Relaxed structures from a DFT study of interstitial Ag in HfO2 (P21/c)

They can include metastable forms and reference structures, such as a clean host or a free molecule. Learned potentials proposed many of the starting structures, and made any amorphous part.

A periodic cell (AgHf24O48, charge -3), relaxed in HSE06:
73
Lattice="5.9776 -5.1817 -5.2301 5.9776 5.1817 -5.2301 3.3847 0 10.4407" pbc="T T T"
O 8.363 0.763 -6.965
Hf 10.196 -0.204 -6.736
Hf 7.268 2.367 -6.305
Hf 7.431 -2.899 -6.214
O 9.116 -1.772 -5.988
O 10.776 1.253 -5.264
O 6.202 -1.182 -5.159
O 11.492 -1.158 -5.207
O 6.105 3.86 -5.121
O 7.949 1.792 -4.365
Hf 10.087 -2.343 -4.187
Hf 9.737 2.791 -4.109
Hf 4.712 -2.351 -4.033
Hf 6.84 0.213 -3.676
Hf 12.017 0.301 -3.717
O 8.771 -0.626 -3.504
Ag 7.659 -2.553 -3.426
O 5.36 1.399 -2.769
O 10.437 1.379 -2.681
O 5.012 -3.867 -2.624
O 10.973 -1.294 -2.544
O 5.756 3.862 -2.54
O 5.495 -1.136 -2.34
O 2.735 1.408 -2.341
O 7.612 0.837 -1.781
O 12.747 0.928 -1.83
O 7.465 -4.451 -1.686
Hf 9.348 -0.194 -1.542
Hf 14.47 -0.186 -1.524
Hf 3.835 -0.086 -1.462
Hf 6.457 2.385 -1.173
Hf 6.278 -2.741 -1.134
O 8.143 -1.719 -0.869
O 3.07 -1.881 -0.824
O 8.203 3.386 -0.849
O 2.043 0.437 -0.316
O 4.907 1.294 -0.161
O 9.973 1.258 -0.115
O 10.467 -1.257 0.074
O 5.285 -1.255 0.2
O 7.161 -3.396 0.789
O 7.159 1.745 0.774
O 12.264 1.731 0.836
Hf 8.901 -2.375 1.046
Hf 8.884 2.816 1.081
Hf 0.882 0.198 1.472
Hf 6.024 0.181 1.492
Hf 11.108 0.203 1.531
O 7.732 -0.883 1.768
O 12.778 -0.915 1.8
O 7.731 4.342 1.771
O 2.603 -0.89 1.851
O 4.487 1.338 2.45
O 9.532 -3.895 2.455
O 9.528 1.338 2.468
O 10.011 -1.381 2.692
O 10.023 3.845 2.728
O 4.93 -1.306 2.766
O 6.803 0.891 3.309
Hf 3.272 -0.197 3.676
Hf 8.492 -0.245 3.683
Hf 5.607 2.36 4.045
Hf 5.587 -2.772 4.182
O 7.24 3.518 4.372
O 7.259 -1.656 4.472
O 3.981 1.298 5.047
O 8.982 -3.901 5.121
O 9.089 1.251 5.074
O 4.437 -1.232 5.327
O 6.385 1.591 5.738
Hf 7.972 2.782 6.297
Hf 5.116 0.288 6.66
O 6.691 -0.885 7.089

A periodic cell (AgHf24O48, charge -3, net moment 2 μB), relaxed in HSE06:
73
Lattice="5.9776 -5.1817 -5.2301 5.9776 5.1817 -5.2301 3.3847 0 10.4407" pbc="T T T"
O 8.41 0.775 -7.069
Hf 10.165 -0.183 -6.73
Hf 7.321 2.353 -6.357
Hf 7.316 -2.844 -6.277
O 9.026 -1.724 -6.045
O 10.859 1.273 -5.327
O 6.2 -1.24 -5.186
O 11.348 -1.179 -5.108
O 6.164 3.823 -5.119
O 8.084 1.615 -4.581
O 7.886 -3.137 -4.288
Hf 9.807 -2.266 -4.161
Hf 9.689 2.862 -4.192
Hf 6.887 0.204 -3.79
Hf 11.992 0.263 -3.697
O 8.683 -0.755 -3.465
O 8.13 3.506 -2.888
O 5.383 1.317 -2.844
O 5.199 -3.829 -2.689
O 10.445 1.376 -2.726
O 5.872 -1.359 -2.602
O 10.932 -1.266 -2.497
O 5.621 3.827 -2.466
O 7.643 0.845 -1.851
O 2.597 0.952 -1.92
O 7.551 -4.368 -1.794
O 12.748 0.904 -1.801
Hf 4.319 -0.205 -1.602
Hf 9.351 -0.201 -1.544
Hf 14.448 -0.217 -1.504
Hf 6.648 2.473 -1.198
Hf 6.425 -2.8 -1.126
O 3.161 -1.917 -1.028
O 8.224 -1.775 -0.883
O 8.126 3.676 -0.525
O 5.087 1.406 -0.287
O 9.976 1.261 -0.137
O 5.548 -1.293 0.003
O 10.476 -1.265 0.09
Ag 3.115 0.23 0.693
O 7.219 -3.479 0.779
O 7.264 1.713 0.766
O 12.281 1.727 0.8
Hf 8.909 -2.396 1.05
Hf 8.906 2.845 1.135
Hf 5.952 0.234 1.421
Hf 11.118 0.2 1.487
Hf 0.778 0.096 1.619
O 7.726 -0.883 1.741
O 12.807 -0.878 1.757
O 7.699 4.297 1.913
O 9.558 -3.877 2.492
O 9.562 1.327 2.476
O 4.504 1.488 2.51
O 10.029 -1.379 2.689
O 4.947 -1.314 2.707
O 10.059 3.87 2.729
O 6.755 0.872 3.358
Hf 3.287 -0.244 3.573
Hf 8.449 -0.231 3.632
Hf 5.556 -2.779 4.123
Hf 5.572 2.368 4.106
O 7.293 -1.731 4.381
O 7.264 3.471 4.413
O 9.093 1.233 5.038
O 9.058 -3.926 5.124
O 4.008 1.226 5.089
O 4.545 -1.298 5.347
O 6.314 1.694 5.962
Hf 8.051 -2.386 6.282
Hf 8.008 2.779 6.289
Hf 5.151 0.208 6.714
O 6.894 -0.849 6.956

A periodic cell (AgHf24O48, charge +3), relaxed in DD-RSH-CAM:
73
Lattice="5.9776 -5.1817 -5.2301 5.9776 5.1817 -5.2301 3.3847 0 10.4407" pbc="T T T"
O 8.437 0.848 -7.081
Hf 10.139 -0.219 -6.839
Hf 7.269 -2.771 -6.356
Hf 7.277 2.367 -6.367
O 9.051 -1.757 -6.066
O 10.708 1.212 -5.299
O 11.432 -1.215 -5.24
O 6.173 3.897 -5.16
O 6.223 -1.279 -5.121
O 8.124 -3.471 -4.385
Hf 10.057 -2.393 -4.377
O 7.979 1.706 -4.447
Hf 9.641 2.813 -4.114
Hf 6.78 0.239 -3.765
Hf 12 0.218 -3.699
O 8.595 -0.924 -3.497
O 5.293 1.327 -2.786
O 5.271 -3.861 -2.712
Ag 8.081 -2.591 -2.654
O 10.397 1.339 -2.73
O 10.891 -1.323 -2.598
O 5.765 3.842 -2.579
O 5.727 -1.349 -2.496
O 7.643 0.847 -1.898
O 7.566 -4.257 -1.812
O 2.455 0.879 -1.802
O 12.717 0.877 -1.847
Hf 4.145 -0.207 -1.573
Hf 14.43 -0.214 -1.572
Hf 9.4 -0.101 -1.557
Hf 6.522 2.368 -1.198
Hf 6.104 -2.789 -0.932
O 8.038 -1.71 -0.923
O 8.184 3.475 -0.861
O 3.022 -1.747 -0.817
O 4.934 1.259 -0.213
O 9.989 1.284 -0.148
O 10.381 -1.246 0.03
O 5.251 -1.26 0.134
O 7.163 1.745 0.737
O 7.111 -3.427 0.756
O 12.284 1.722 0.763
Hf 8.893 -2.414 1.045
Hf 8.885 2.814 1.059
Hf 0.786 0.1 1.478
Hf 6.041 0.204 1.494
Hf 11.095 0.213 1.473
O 7.731 -0.882 1.724
O 12.808 -0.879 1.749
O 2.543 -0.848 1.819
O 7.724 4.332 1.773
O 4.459 1.347 2.416
O 9.536 1.33 2.445
O 9.531 -3.832 2.456
O 10.016 -1.351 2.676
O 4.891 -1.328 2.708
O 10.012 3.85 2.687
O 6.736 0.856 3.36
Hf 8.453 -0.209 3.641
Hf 3.404 -0.238 3.687
Hf 5.598 -2.778 4.118
Hf 5.572 2.38 4.079
O 7.31 -1.724 4.392
O 7.263 3.459 4.369
O 3.961 1.278 5.041
O 9.165 -3.936 5.103
O 9.086 1.237 5.054
O 4.483 -1.239 5.307
O 6.259 1.723 5.97
Hf 7.972 2.776 6.243
Hf 7.997 -2.381 6.284
Hf 5.116 0.208 6.721
O 6.833 -0.857 7.002

A periodic cell (AgHf24O48, charge +2, net moment 1 μB), relaxed in DD-RSH-CAM:
73
Lattice="5.9776 -5.1817 -5.2301 5.9776 5.1817 -5.2301 3.3847 0 10.4407" pbc="T T T"
O 8.445 0.855 -7.078
Hf 10.155 -0.213 -6.841
Hf 7.277 -2.796 -6.361
Hf 7.283 2.376 -6.369
O 9.052 -1.756 -6.103
O 10.726 1.221 -5.305
O 11.413 -1.222 -5.234
O 6.178 3.908 -5.161
O 6.226 -1.28 -5.124
O 8.126 -3.526 -4.49
O 7.976 1.744 -4.451
Hf 10 -2.388 -4.378
Hf 9.661 2.815 -4.117
Hf 6.821 0.233 -3.771
Hf 11.985 0.212 -3.697
O 8.647 -0.83 -3.547
O 5.301 1.323 -2.792
O 5.268 -3.855 -2.721
Ag 8.08 -2.591 -2.655
O 10.4 1.347 -2.728
O 10.894 -1.328 -2.588
O 5.762 3.833 -2.581
O 5.736 -1.347 -2.495
O 7.635 0.856 -1.897
O 7.515 -4.352 -1.763
O 2.47 0.879 -1.85
O 12.709 0.869 -1.838
Hf 4.159 -0.207 -1.582
Hf 14.426 -0.214 -1.573
Hf 9.378 -0.129 -1.562
Hf 6.501 2.365 -1.192
Hf 6.162 -2.795 -0.931
O 8.186 3.437 -0.858
O 3.025 -1.734 -0.821
O 8.037 -1.657 -0.819
O 4.924 1.26 -0.213
O 9.985 1.272 -0.148
O 10.406 -1.25 0.037
O 5.261 -1.261 0.134
O 7.16 1.732 0.743
O 7.11 -3.428 0.794
O 12.277 1.728 0.766
Hf 8.885 -2.388 1.052
Hf 8.88 2.805 1.06
Hf 0.807 0.127 1.484
Hf 6.026 0.206 1.503
Hf 11.099 0.213 1.474
O 12.816 -0.87 1.74
O 2.55 -0.857 1.818
O 7.714 -0.881 1.771
O 7.717 4.325 1.769
O 4.448 1.346 2.416
O 9.537 1.329 2.447
O 9.53 -3.84 2.456
O 4.884 -1.324 2.713
O 10.017 -1.343 2.676
O 10.01 3.851 2.685
O 6.735 0.861 3.367
Hf 3.363 -0.234 3.692
Hf 8.455 -0.214 3.653
Hf 5.584 -2.781 4.118
Hf 5.565 2.379 4.079
O 7.3 -1.722 4.397
O 7.27 3.452 4.366
O 3.959 1.279 5.045
O 9.141 -3.933 5.094
O 9.1 1.243 5.053
O 4.469 -1.244 5.309
O 6.269 1.721 5.965
Hf 7.985 2.78 6.244
Hf 8.004 -2.38 6.283
Hf 5.115 0.213 6.709
O 6.834 -0.862 6.995

A periodic cell (AgHf24O48, charge +1), relaxed in DD-RSH-CAM:
73
Lattice="5.9776 -5.1817 -5.2301 5.9776 5.1817 -5.2301 3.3847 0 10.4407" pbc="T T T"
O 8.468 0.868 -7.044
Hf 10.152 -0.212 -6.714
Hf 7.29 -2.773 -6.308
Hf 7.323 2.39 -6.324
O 9.015 -1.727 -5.984
O 10.871 1.249 -5.32
O 6.211 -1.222 -5.154
O 11.319 -1.249 -5.077
O 6.201 3.93 -5.078
O 8.096 1.693 -4.487
O 7.866 -3.246 -4.274
Hf 9.761 -2.266 -4.081
Hf 9.807 2.735 -4.146
Hf 6.911 0.239 -3.751
Hf 12.026 0.215 -3.688
Hf 6.703 -4.997 -3.579
O 8.643 -0.774 -3.41
O 5.348 1.323 -2.782
O 5.25 -3.846 -2.686
O 10.456 1.338 -2.72
O 5.854 -1.367 -2.571
O 10.895 -1.316 -2.478
O 5.728 3.853 -2.452
O 7.604 -4.339 -1.804
O 2.564 0.899 -1.821
O 7.628 0.903 -1.834
O 12.749 0.882 -1.817
Hf 4.354 -0.246 -1.713
Hf 9.336 -0.182 -1.499
Hf 14.446 -0.217 -1.521
Hf 6.473 -2.805 -1.071
Hf 6.479 2.39 -1.071
O 3.099 -1.726 -0.84
O 8.179 -1.718 -0.813
O 8.145 3.498 -0.718
O 4.959 1.243 -0.169
O 10.003 1.275 -0.118
O 5.397 -1.282 0.081
O 10.47 -1.254 0.118
Ag 3.098 0.247 0.465
O 7.21 -3.468 0.794
O 7.213 1.716 0.799
O 12.311 1.72 0.776
Hf 8.92 -2.377 1.083
Hf 8.916 2.807 1.107
Hf 6.053 0.208 1.512
Hf 11.137 0.217 1.51
O 7.746 -0.869 1.8
O 12.838 -0.875 1.818
O 7.737 4.3 1.846
O 2.452 -1.099 1.978
O 9.58 -3.845 2.506
O 4.427 1.344 2.465
O 9.574 1.337 2.49
O 4.898 -1.316 2.705
O 10.041 -1.334 2.72
O 10.051 3.865 2.734
O 6.747 0.876 3.392
Hf 3.351 -0.242 3.735
Hf 8.478 -0.192 3.682
Hf 5.594 -2.794 4.134
Hf 5.574 2.374 4.132
O 7.308 -1.719 4.395
O 7.284 3.463 4.428
O 9.119 -3.932 5.119
O 4.016 1.253 5.112
O 9.144 1.283 5.081
O 4.498 -1.253 5.343
O 6.318 1.708 6.005
Hf 8.056 -2.392 6.25
Hf 8.01 2.796 6.29
Hf 5.143 0.22 6.754
O 6.887 -0.874 6.978

A periodic cell (AgHf24O48, net moment 1 μB), relaxed in DD-RSH-CAM:
73
Lattice="5.9776 -5.1817 -5.2301 5.9776 5.1817 -5.2301 3.3847 0 10.4407" pbc="T T T"
O 8.44 0.867 -7.037
Hf 10.174 -0.203 -6.776
Hf 7.325 -2.838 -6.375
Hf 7.301 2.415 -6.351
O 9.03 -1.741 -6.047
O 10.796 1.232 -5.295
O 11.404 -1.25 -5.179
O 6.23 -1.205 -5.13
O 6.184 3.957 -5.142
O 8.001 1.814 -4.445
Hf 9.951 -2.419 -4.297
Hf 9.745 2.832 -4.12
Hf 6.872 0.327 -3.772
Hf 11.987 0.218 -3.698
O 8.782 -0.664 -3.586
Ag 7.55 -2.348 -3.228
O 5.329 1.369 -2.792
O 5.16 -3.899 -2.685
O 10.441 1.365 -2.714
O 5.64 -1.271 -2.452
O 10.922 -1.343 -2.548
O 5.766 3.851 -2.536
O 2.528 0.95 -1.98
O 7.633 0.859 -1.878
O 12.734 0.881 -1.835
O 7.545 -4.417 -1.72
Hf 9.363 -0.187 -1.564
Hf 14.447 -0.194 -1.562
Hf 4.155 -0.183 -1.543
Hf 6.5 2.387 -1.162
Hf 6.34 -2.817 -0.997
O 3.024 -1.681 -0.792
O 8.125 -1.688 -0.822
O 8.205 3.417 -0.826
O 4.973 1.269 -0.192
O 9.998 1.252 -0.143
O 5.316 -1.258 0.144
O 10.462 -1.254 0.065
O 2.337 1.406 0.525
O 7.168 -3.447 0.811
O 7.195 1.72 0.766
O 12.3 1.712 0.773
Hf 8.905 -2.368 1.04
Hf 8.895 2.805 1.064
Hf 0.88 0.21 1.548
Hf 6.045 0.199 1.508
Hf 11.117 0.216 1.497
O 7.737 -0.881 1.799
O 12.801 -0.89 1.794
O 7.727 4.317 1.784
O 2.582 -0.903 1.861
O 9.552 -3.845 2.449
O 4.471 1.331 2.439
O 9.556 1.34 2.458
O 4.929 -1.319 2.722
O 10.034 -1.343 2.685
O 10.028 3.867 2.695
O 6.772 0.876 3.374
Hf 3.344 -0.217 3.687
Hf 8.481 -0.214 3.673
Hf 5.591 -2.786 4.131
Hf 5.593 2.377 4.091
O 7.309 -1.712 4.417
O 7.285 3.486 4.383
O 9.158 -3.89 5.082
O 4.009 1.274 5.059
O 9.127 1.293 5.054
O 4.481 -1.257 5.312
O 6.33 1.714 5.938
Hf 8.034 -2.38 6.313
Hf 8.015 2.834 6.266
Hf 5.146 0.224 6.677
O 6.815 -0.887 7.004

A periodic cell (AgHf24O48, charge -1), relaxed in DD-RSH-CAM:
73
Lattice="5.9776 -5.1817 -5.2301 5.9776 5.1817 -5.2301 3.3847 0 10.4407" pbc="T T T"
O 8.432 0.857 -7.024
Hf 10.179 -0.207 -6.765
Hf 7.339 -2.868 -6.33
Hf 7.299 2.423 -6.349
O 8.997 -1.74 -5.994
O 10.808 1.232 -5.3
O 11.375 -1.261 -5.167
O 6.159 -1.12 -5.134
O 6.18 3.981 -5.145
O 7.993 1.833 -4.445
Hf 9.91 -2.488 -4.285
Hf 9.762 2.827 -4.117
Hf 6.855 0.368 -3.757
Hf 11.978 0.211 -3.709
O 8.782 -0.588 -3.567
Ag 7.496 -2.258 -3.358
O 5.323 1.398 -2.788
O 5.147 -3.894 -2.665
O 10.449 1.368 -2.71
O 10.905 -1.356 -2.55
O 5.76 3.865 -2.528
O 5.625 -1.243 -2.407
O 2.559 1.052 -2.1
O 7.627 0.887 -1.86
O 12.732 0.878 -1.842
O 7.536 -4.472 -1.668
Hf 9.346 -0.189 -1.571
Hf 14.452 -0.19 -1.566
Hf 4.085 -0.145 -1.493
Hf 6.495 2.415 -1.152
Hf 6.367 -2.834 -1.053
O 3.022 -1.696 -0.791
O 8.121 -1.69 -0.831
O 8.214 3.406 -0.797
O 5.021 1.273 -0.189
O 10.002 1.248 -0.136
O 10.457 -1.26 0.075
O 5.315 -1.265 0.16
O 2.506 1.075 0.311
O 7.161 -3.443 0.805
O 7.209 1.718 0.787
O 12.31 1.7 0.785
Hf 8.899 -2.375 1.045
Hf 8.899 2.801 1.075
Hf 6.053 0.19 1.501
Hf 11.112 0.207 1.509
Hf 0.971 0.283 1.536
O 7.743 -0.885 1.801
O 12.781 -0.907 1.819
O 7.721 4.315 1.779
O 2.587 -0.956 1.917
O 9.539 -3.863 2.439
O 4.467 1.297 2.444
O 9.557 1.334 2.466
O 10.028 -1.358 2.702
O 4.949 -1.329 2.733
O 10.031 3.869 2.693
O 6.771 0.879 3.367
Hf 3.351 -0.237 3.702
Hf 8.478 -0.207 3.68
Hf 5.6 -2.796 4.141
Hf 5.595 2.38 4.081
O 7.296 -1.71 4.426
O 7.271 3.51 4.382
O 9.136 -3.883 5.06
O 4.014 1.278 5.059
O 9.118 1.338 5.051
O 4.486 -1.262 5.311
O 6.357 1.704 5.89
Hf 8.048 -2.37 6.337
Hf 8.027 2.862 6.262
Hf 5.155 0.242 6.652
O 6.8 -0.894 7.029

A periodic cell (AgHf24O48, charge -2, net moment 1 μB), relaxed in DD-RSH-CAM:
73
Lattice="5.9776 -5.1817 -5.2301 5.9776 5.1817 -5.2301 3.3847 0 10.4407" pbc="T T T"
O 8.39 0.792 -6.996
Hf 10.184 -0.205 -6.759
Hf 7.408 -2.914 -6.255
Hf 7.278 2.38 -6.32
O 9.08 -1.759 -5.963
O 10.792 1.248 -5.28
O 11.458 -1.171 -5.198
O 6.167 -1.18 -5.125
O 6.101 3.87 -5.126
O 7.964 1.794 -4.394
Hf 10.068 -2.323 -4.194
Hf 4.659 -2.358 -4.061
Hf 9.744 2.794 -4.118
Hf 6.835 0.265 -3.701
Hf 12.017 0.289 -3.708
O 8.752 -0.638 -3.491
Ag 7.616 -2.521 -3.425
O 5.356 1.388 -2.774
O 5.098 -3.876 -2.653
O 10.441 1.377 -2.693
O 10.953 -1.294 -2.544
O 5.742 3.851 -2.539
O 5.57 -1.199 -2.392
O 2.728 1.369 -2.329
O 7.617 0.861 -1.809
O 12.744 0.929 -1.838
O 7.488 -4.456 -1.693
Hf 9.336 -0.184 -1.542
Hf 14.45 -0.19 -1.529
Hf 3.874 -0.092 -1.46
Hf 6.465 2.385 -1.164
Hf 6.309 -2.765 -1.089
O 8.135 -1.709 -0.853
O 3.069 -1.858 -0.821
O 8.194 3.396 -0.823
O 2.131 0.495 -0.239
O 4.917 1.309 -0.158
O 9.98 1.258 -0.119
O 10.451 -1.259 0.078
O 5.284 -1.25 0.186
O 7.165 -3.408 0.794
O 7.163 1.735 0.77
O 12.268 1.721 0.816
Hf 8.897 -2.371 1.053
Hf 8.876 2.808 1.083
Hf 0.902 0.153 1.47
Hf 6.021 0.189 1.497
Hf 11.101 0.199 1.526
O 7.72 -0.887 1.785
O 12.768 -0.923 1.813
O 7.724 4.334 1.784
O 2.594 -0.917 1.88
O 4.46 1.348 2.447
O 9.551 -3.889 2.467
O 9.538 1.337 2.469
O 9.995 -1.363 2.698
O 10.018 3.859 2.732
O 4.921 -1.305 2.758
O 6.789 0.899 3.304
Hf 3.285 -0.213 3.698
Hf 8.473 -0.234 3.687
Hf 5.596 2.363 4.056
Hf 5.578 -2.774 4.169
O 7.229 3.523 4.388
O 7.244 -1.657 4.475
O 9.017 -3.899 5.106
O 3.988 1.29 5.061
O 9.105 1.266 5.068
O 4.436 -1.242 5.33
O 6.386 1.588 5.741
Hf 7.961 2.782 6.289
Hf 5.123 0.278 6.66
O 6.708 -0.895 7.101

A periodic cell (AgHf24O48, charge -3), relaxed in DD-RSH-CAM:
73
Lattice="5.9776 -5.1817 -5.2301 5.9776 5.1817 -5.2301 3.3847 0 10.4407" pbc="T T T"
O 8.367 0.772 -6.978
Hf 10.193 -0.198 -6.739
Hf 7.269 2.365 -6.302
Hf 7.44 -2.901 -6.224
O 9.116 -1.766 -5.985
O 10.785 1.255 -5.263
O 6.191 -1.181 -5.15
O 11.483 -1.158 -5.207
O 6.098 3.861 -5.118
O 7.956 1.783 -4.376
Hf 10.092 -2.341 -4.188
Hf 9.735 2.786 -4.109
Hf 4.706 -2.356 -4.032
Hf 6.84 0.221 -3.676
Hf 12.021 0.299 -3.716
O 8.765 -0.635 -3.491
Ag 7.657 -2.556 -3.425
O 5.373 1.408 -2.775
O 10.45 1.378 -2.683
O 5.016 -3.869 -2.624
O 10.964 -1.293 -2.54
O 5.749 3.867 -2.539
O 5.487 -1.137 -2.338
O 2.739 1.4 -2.343
O 7.62 0.851 -1.792
O 12.755 0.939 -1.843
O 7.473 -4.446 -1.705
Hf 9.345 -0.189 -1.544
Hf 14.465 -0.185 -1.522
Hf 3.838 -0.09 -1.455
Hf 6.459 2.387 -1.175
Hf 6.282 -2.738 -1.133
O 8.137 -1.705 -0.856
O 3.069 -1.881 -0.813
O 8.195 3.397 -0.839
O 2.037 0.433 -0.331
O 4.909 1.3 -0.16
O 9.982 1.26 -0.118
O 10.456 -1.257 0.076
O 5.278 -1.258 0.208
O 7.17 -3.41 0.777
O 7.164 1.735 0.762
O 12.269 1.719 0.821
Hf 8.897 -2.377 1.044
Hf 8.88 2.813 1.079
Hf 0.887 0.195 1.464
Hf 6.027 0.181 1.494
Hf 11.112 0.201 1.531
O 7.722 -0.897 1.785
O 12.774 -0.922 1.81
O 7.724 4.331 1.785
O 2.598 -0.897 1.856
O 9.542 -3.903 2.449
O 4.5 1.342 2.449
O 9.536 1.334 2.462
O 10 -1.378 2.692
O 10.008 3.842 2.733
O 4.921 -1.303 2.77
O 6.81 0.9 3.299
Hf 3.272 -0.198 3.677
Hf 8.49 -0.243 3.688
Hf 5.612 2.362 4.048
Hf 5.591 -2.769 4.185
O 7.232 3.528 4.388
O 7.253 -1.647 4.484
O 3.99 1.3 5.044
O 8.995 -3.898 5.116
O 9.094 1.254 5.069
O 4.429 -1.234 5.332
O 6.389 1.586 5.734
Hf 7.97 2.78 6.3
Hf 5.12 0.285 6.654
O 6.678 -0.893 7.108

A periodic cell (AgHf24O48, charge -3, net moment 2 μB), relaxed in DD-RSH-CAM:
73
Lattice="5.9776 -5.1817 -5.2301 5.9776 5.1817 -5.2301 3.3847 0 10.4407" pbc="T T T"
O 8.42 0.789 -7.081
Hf 10.166 -0.18 -6.735
Hf 7.322 2.354 -6.356
Hf 7.319 -2.839 -6.276
O 9.022 -1.708 -6.036
O 10.868 1.273 -5.331
O 6.19 -1.241 -5.181
O 11.336 -1.177 -5.102
O 6.149 3.819 -5.118
O 8.084 1.611 -4.584
O 7.894 -3.135 -4.305
Hf 9.803 -2.26 -4.16
Hf 9.688 2.855 -4.186
Hf 6.889 0.201 -3.789
Hf 11.997 0.261 -3.698
O 8.676 -0.763 -3.451
O 5.389 1.314 -2.852
O 8.134 3.513 -2.886
O 5.206 -3.829 -2.691
O 10.456 1.372 -2.728
O 5.862 -1.356 -2.599
O 10.923 -1.26 -2.494
O 5.619 3.827 -2.465
O 7.649 0.854 -1.863
O 2.601 0.96 -1.926
O 7.554 -4.36 -1.801
O 12.756 0.916 -1.816
Hf 4.316 -0.205 -1.603
Hf 9.348 -0.198 -1.543
Hf 14.444 -0.215 -1.504
Hf 6.647 2.471 -1.202
Hf 6.427 -2.797 -1.124
O 3.153 -1.911 -1.008
O 8.217 -1.763 -0.868
O 8.12 3.675 -0.522
O 5.094 1.403 -0.29
O 9.988 1.26 -0.142
O 5.543 -1.3 0.006
O 10.467 -1.267 0.095
Ag 3.12 0.226 0.691
O 7.225 -3.487 0.77
O 7.274 1.701 0.751
O 12.29 1.715 0.786
Hf 8.907 -2.398 1.052
Hf 8.902 2.84 1.135
Hf 5.956 0.231 1.42
Hf 11.123 0.198 1.487
Hf 0.779 0.096 1.617
O 7.719 -0.894 1.756
O 12.8 -0.89 1.77
O 7.694 4.287 1.921
O 9.568 -3.879 2.487
O 9.571 1.325 2.472
O 4.516 1.491 2.501
O 10.019 -1.374 2.693
O 4.935 -1.312 2.717
O 10.047 3.869 2.731
O 6.763 0.882 3.344
Hf 3.279 -0.244 3.582
Hf 8.445 -0.229 3.633
Hf 5.561 -2.777 4.125
Hf 5.573 2.368 4.103
O 7.285 -1.718 4.395
O 7.253 3.482 4.424
O 9.104 1.233 5.033
O 9.061 -3.92 5.116
O 4.017 1.229 5.087
O 4.537 -1.303 5.355
O 6.321 1.681 5.947
Hf 8.05 -2.389 6.281
Hf 8.003 2.776 6.288
Hf 5.156 0.205 6.717
O 6.886 -0.863 6.971

A periodic cell (AgHf24O48, charge +1), relaxed in HSE06:
73
Lattice="5.9776 -5.1817 -5.2301 5.9776 5.1817 -5.2301 3.3847 0 10.4407" pbc="T T T"
O 8.448 0.863 -7.028
Hf 10.164 -0.216 -6.781
Hf 7.301 -2.834 -6.36
Hf 7.295 2.407 -6.355
O 9.038 -1.759 -6.063
O 10.77 1.221 -5.279
O 11.397 -1.25 -5.173
O 6.238 -1.244 -5.102
O 6.189 3.931 -5.139
O 8.208 -3.692 -4.6
O 7.984 1.827 -4.43
Hf 9.936 -2.405 -4.271
Hf 9.729 2.834 -4.104
Hf 6.872 0.318 -3.774
Hf 11.963 0.2 -3.665
O 8.782 -0.642 -3.599
Ag 7.571 -2.333 -3.095
O 5.309 1.342 -2.775
O 5.247 -3.871 -2.7
O 10.416 1.372 -2.698
O 5.708 -1.347 -2.461
O 10.911 -1.343 -2.535
O 5.772 3.838 -2.535
O 2.507 0.898 -1.895
O 7.617 0.852 -1.861
O 7.555 -4.328 -1.769
O 12.707 0.861 -1.796
Hf 4.183 -0.2 -1.554
Hf 9.351 -0.185 -1.545
Hf 14.431 -0.204 -1.547
Hf 6.482 2.374 -1.142
Hf 6.302 -2.841 -0.916
O 3.038 -1.7 -0.805
O 8.101 -1.698 -0.811
O 8.178 3.446 -0.825
O 4.925 1.259 -0.171
O 9.971 1.255 -0.129
O 10.451 -1.254 0.075
O 5.317 -1.264 0.151
O 7.175 1.73 0.782
O 12.267 1.735 0.8
O 7.149 -3.452 0.853
Hf 8.904 -2.369 1.064
Hf 8.888 2.811 1.076
Hf 0.845 0.151 1.524
Hf 6.03 0.207 1.524
Hf 11.098 0.214 1.502
O 7.731 -0.873 1.798
O 12.817 -0.867 1.78
O 7.717 4.322 1.797
O 2.567 -0.888 1.853
O 9.536 -3.843 2.476
O 4.45 1.337 2.458
O 9.542 1.339 2.471
O 4.91 -1.31 2.731
O 10.036 -1.34 2.7
O 10.027 3.864 2.701
O 6.753 0.862 3.401
Hf 3.341 -0.201 3.7
Hf 8.472 -0.217 3.682
Hf 5.563 -2.785 4.134
Hf 5.571 2.37 4.107
O 7.305 -1.728 4.409
O 7.281 3.46 4.388
O 9.136 -3.908 5.114
O 3.983 1.273 5.088
O 9.115 1.274 5.068
O 4.479 -1.253 5.322
O 6.299 1.722 5.985
Hf 7.997 -2.382 6.302
Hf 7.999 2.809 6.275
Hf 5.124 0.217 6.709
O 6.84 -0.865 7.002
